Computed properties of KLaHfZrO6 (I-4)

This crystal was built from NaLaTi2O6 (I-42m; itself made from SrTiO3 by substitution) by replacing Ti by Hf, then replacing 50% of the Hf by Zr in an ordered pattern, then replacing Na by K.

Structure relaxed by r2SCAN in the program VASP. Also run on that structure: the hybrid HSE06@PBE (GPAW). Relaxed separately: PBE (VASP).

Computing times, on virtual CPUs of a shared server
Method | k-points | One run
r2SCAN (VASP) | 7×7×7 | not given
r2SCAN (GPAW) | 7×7×7 | 18 min on 8 CPUs
PBE (VASP) | 7×7×7 | not given
SCAN (GPAW) | 7×7×7 | 21 min on 8 CPUs
HSE06@PBE (GPAW) | 4×4×4 | 7.5 min on 4 CPUs
One run is the wall time to compute the 10-atom cell from scratch, at fixed geometry with those k-points, plus any analysis of its bands, orbitals and charges, which differs between methods.

A machine-learned potential finds that this structure, once disturbed, distorts and gains at least 6 meV per atom.

The crystal is tetragonal (I-4). Its primitive cell in extended XYZ format, in Å:
10
Lattice="0.1808 -5.8166 0 5.8194 -0.0072 0 -3.0001 2.9119 4.048" pbc="T T T"
O 1.371 -1.313 2.493
O 2.721 -0.474 0.013
O -2.445 0.206 4.035
O 4.353 -4.243 1.555
O 4.402 -1.452 2.024
O 1.418 1.444 2.024
K 0 0 0
Zr 0.09 -2.908 2.024
Hf 2.91 -0.004 2.024
La 3 -2.912 0

La has 8 O at 2.45 to 2.86 Å.

Property | Method and value
Band gap (eV) | r2SCAN gives 4.38, HSE06@PBE gives 5.78, PBE gives 3.81
Formation energy (eV/atom) | r2SCAN gives −3.576, PBE gives −3.247
Volume per atom (Å³) | r2SCAN gives 13.70, PBE gives 13.97
Harmonic-mean hole mass (m_e) | r2SCAN gives 1.33, PBE gives 1.34

In r2SCAN the gap is direct; the valence edge is mainly O p; the conduction edge is mainly Zr d and Hf d.

At 0 K, local-orbital PBE in the program CP2K finds it unstable, with imaginary vibration at the zone centre (down to 94i cm⁻¹).